Relaxed structures: ReSSe

In ReSSe, every Re atom was replaced by Mo or Ta. Each began in the structure of ReSSe, and the atoms and the lattice relaxed within its symmetry.

TaSSe (P-6m2), held on the lattice of ReSSe, relaxed in PBE+D3(BJ) (VASP):
{"group": "P-6m2", "cell": {"a": 3.165, "c": 12.359}, "sites": [["S", "2i", "2/3", "1/3", 0.3697], ["Se", "2h", "1/3", "2/3", 0.1451], ["Ta", "1d", "1/3", "2/3", 0.5], ["Ta", "1e", "2/3", "1/3", 0]]}
